Relaxed structures: LiAg3

The amount of Cu in LiAg3 was varied, by putting it in place of one Li atom in cells of 24 and 16 atoms. In each cell the atoms and the lattice relaxed.

Cu substituting for Li in LiAg3 (P63/mmc), 16.7% Cu, relaxed in r2SCAN (VASP):
{"group": "R32", "cell": {"a": 9.872, "c": 14.014}, "sites": [["Ag", "9d", 0, 0.5007, 0], ["Ag", "9e", 0, 0.1655, 0.5], ["Ag", "18f", 0, 0.1643, 0.8343], ["Ag", "18f", 0.0017, 0.5026, 0.666], ["Cu", "3a", 0, 0, 0], ["Li", "6c", 0, 0, 0.3341], ["Li", "9e", 0, 0.6676, 0.5]]}

Cu substituting for Li in LiAg3 (P63/mmc), 16.7% Cu, relaxed in PBE (VASP):
{"group": "R32", "cell": {"a": 9.971, "c": 14.172}, "sites": [["Ag", "9d", 0, 0.5008, 0], ["Ag", "9e", 0, 0.1654, 0.5], ["Ag", "18f", 0, 0.1644, 0.8343], ["Ag", "18f", 0.0016, 0.5025, 0.666], ["Cu", "3a", 0, 0, 0], ["Li", "6c", 0, 0, 0.3333], ["Li", "9e", 0, 0.6675, 0.5]]}

Cu substituting for Li in LiAg3 (P63/mmc), 25% Cu, relaxed in r2SCAN (VASP):
{"group": "P-6m2", "cell": {"a": 5.706, "c": 9.31}, "sites": [["Ag", "3j", 0.1692, 0.3385, 0], ["Ag", "3k", 0.1675, 0.335, 0.5], ["Ag", "6n", 0.3384, 0.1692, 0.2475], ["Cu", "1e", "2/3", "1/3", 0], ["Li", "1f", "2/3", "1/3", 0.5], ["Li", "2h", "1/3", "2/3", 0.2537]]}

Cu substituting for Li in LiAg3 (P63/mmc), 25% Cu, relaxed in PBE (VASP):
{"group": "P-6m2", "cell": {"a": 5.764, "c": 9.416}, "sites": [["Ag", "3j", 0.1691, 0.3382, 0], ["Ag", "3k", 0.1677, 0.3353, 0.5], ["Ag", "6n", 0.3383, 0.1691, 0.2477], ["Cu", "1e", "2/3", "1/3", 0], ["Li", "1f", "2/3", "1/3", 0.5], ["Li", "2h", "1/3", "2/3", 0.2528]]}
